Relaxed structures: Si5C3

One point defect at a time was put into Si5C3: C vacancy (site 2 of 3); Si-on-C antisite (site 2 of 3); Li interstitial. The perfect cell has 32 atoms. Its lattice was held, and the atoms relaxed.

A neutral C vacancy (site 2 of 3) in Si5C3 (P3m1), 32-atom cell, relaxed in r2SCAN:
{"group": "P3m1", "cell": {"a": 6.387, "c": 11.062}, "sites": [["C", "1b", "1/3", "2/3", 0.2834], ["C", "1b", "1/3", "2/3", 0.9494], ["C", "3d", 0.3325, 0.1663, 0.2783], ["C", "3d", 0.3354, 0.1677, 0.9521], ["C", "3d", 0.5012, 0.0024, 0.7243], ["Si", "1a", 0, 0, 0.0025], ["Si", "1a", 0, 0, 0.2169], ["Si", "1a", 0, 0, 0.6692], ["Si", "1b", "1/3", "2/3", 0.4537], ["Si", "1b", "1/3", "2/3", 0.7763], ["Si", "3d", 0.0015, 0.5008, 0.0082], ["Si", "3d", 0.255, 0.1275, 0.4492], ["Si", "3d", 0.3436, 0.1718, 0.7793], ["Si", "3d", 0.5006, 0.0012, 0.2264], ["Si", "3d", 0.5149, 0.0298, 0.5545]]}

A neutral C vacancy (site 2 of 3) in Si5C3 (P3m1), 32-atom cell, relaxed in PBEsol:
{"group": "P3m1", "cell": {"a": 6.342, "c": 11.126}, "sites": [["C", "1b", "1/3", "2/3", 0.2843], ["C", "1b", "1/3", "2/3", 0.9488], ["C", "3d", 0.333, 0.1665, 0.278], ["C", "3d", 0.335, 0.1675, 0.9521], ["C", "3d", 0.5011, 0.0022, 0.7253], ["Si", "1a", 0, 0, 0.003], ["Si", "1a", 0, 0, 0.2168], ["Si", "1a", 0, 0, 0.6646], ["Si", "1b", "1/3", "2/3", 0.4541], ["Si", "1b", "1/3", "2/3", 0.7765], ["Si", "3d", 0.0021, 0.5011, 0.008], ["Si", "3d", 0.2563, 0.1282, 0.4475], ["Si", "3d", 0.3408, 0.1704, 0.78], ["Si", "3d", 0.5002, 0.0003, 0.2259], ["Si", "3d", 0.5165, 0.033, 0.5565]]}

A neutral Si-on-C antisite (site 2 of 3) in Si5C3 (P3m1), 32-atom cell, relaxed in r2SCAN:
{"group": "P3m1", "cell": {"a": 6.387, "c": 11.062}, "sites": [["C", "1c", "2/3", "1/3", 0.2962], ["C", "1c", "2/3", "1/3", 0.9582], ["C", "3d", 0.1654, 0.3307, 0.9643], ["C", "3d", 0.166, 0.332, 0.2656], ["C", "3d", 0.3338, 0.1669, 0.7427], ["Si", "1b", "1/3", "2/3", 0.012], ["Si", "1b", "1/3", "2/3", 0.2199], ["Si", "1b", "1/3", "2/3", 0.5027], ["Si", "1b", "1/3", "2/3", 0.7038], ["Si", "1c", "2/3", "1/3", 0.4745], ["Si", "1c", "2/3", "1/3", 0.7908], ["Si", "3d", 0.1411, 0.2821, 0.4315], ["Si", "3d", 0.1563, 0.3125, 0.7953], ["Si", "3d", 0.3026, 0.1513, 0.5748], ["Si", "3d", 0.3397, 0.1698, 0.0151], ["Si", "3d", 0.3411, 0.1705, 0.2245]]}

A neutral Si-on-C antisite (site 2 of 3) in Si5C3 (P3m1), 32-atom cell, relaxed in PBEsol:
{"group": "P3m1", "cell": {"a": 6.342, "c": 11.126}, "sites": [["C", "1b", "1/3", "2/3", 0.2995], ["C", "1b", "1/3", "2/3", 0.9574], ["C", "3d", 0.3352, 0.1676, 0.2623], ["C", "3d", 0.3353, 0.1676, 0.9653], ["C", "3d", 0.5, 0, 0.7455], ["Si", "1a", 0, 0, 0.0127], ["Si", "1a", 0, 0, 0.2187], ["Si", "1a", 0, 0, 0.4982], ["Si", "1a", 0, 0, 0.6991], ["Si", "1b", "1/3", "2/3", 0.4774], ["Si", "1b", "1/3", "2/3", 0.7913], ["Si", "3d", 0.0079, 0.5039, 0.0153], ["Si", "3d", 0.0118, 0.5059, 0.2237], ["Si", "3d", 0.3512, 0.1756, 0.7972], ["Si", "3d", 0.3905, 0.1952, 0.4263], ["Si", "3d", 0.52, 0.0401, 0.5797]]}

A neutral Li interstitial in Si5C3 (P3m1), 32-atom cell, relaxed in r2SCAN:
{"group": "P3m1", "cell": {"a": 6.387, "c": 11.062}, "sites": [["C", "1a", 0, 0, 0.7586], ["C", "1b", "1/3", "2/3", 0.2819], ["C", "1b", "1/3", "2/3", 0.9459], ["C", "3d", 0.3373, 0.1687, 0.2715], ["C", "3d", 0.3394, 0.1697, 0.9564], ["C", "3d", 0.5021, 0.0041, 0.7223], ["Li", "1c", "2/3", "1/3", 0.3765], ["Si", "1a", 0, 0, 0.005], ["Si", "1a", 0, 0, 0.2174], ["Si", "1a", 0, 0, 0.5981], ["Si", "1b", "1/3", "2/3", 0.4531], ["Si", "1b", "1/3", "2/3", 0.7731], ["Si", "3d", 0.0035, 0.5018, 0.0078], ["Si", "3d", 0.0076, 0.5038, 0.2199], ["Si", "3d", 0.2627, 0.1313, 0.4442], ["Si", "3d", 0.3389, 0.1694, 0.7862], ["Si", "3d", 0.5143, 0.0286, 0.5481]]}

A neutral Li interstitial in Si5C3 (P3m1), 32-atom cell, relaxed in PBEsol:
{"group": "P3m1", "cell": {"a": 6.342, "c": 11.126}, "sites": [["C", "1a", 0, 0, 0.7605], ["C", "1b", "1/3", "2/3", 0.2839], ["C", "1b", "1/3", "2/3", 0.945], ["C", "3d", 0.3376, 0.1688, 0.2701], ["C", "3d", 0.3398, 0.1699, 0.9569], ["C", "3d", 0.5023, 0.0046, 0.7232], ["Li", "1c", "2/3", "1/3", 0.3747], ["Si", "1a", 0, 0, 0.004], ["Si", "1a", 0, 0, 0.2151], ["Si", "1a", 0, 0, 0.6002], ["Si", "1b", "1/3", "2/3", 0.4542], ["Si", "1b", "1/3", "2/3", 0.7733], ["Si", "3d", 0.0049, 0.5024, 0.008], ["Si", "3d", 0.0091, 0.5045, 0.2193], ["Si", "3d", 0.2595, 0.1297, 0.4407], ["Si", "3d", 0.3396, 0.1698, 0.7874], ["Si", "3d", 0.5165, 0.033, 0.5505]]}
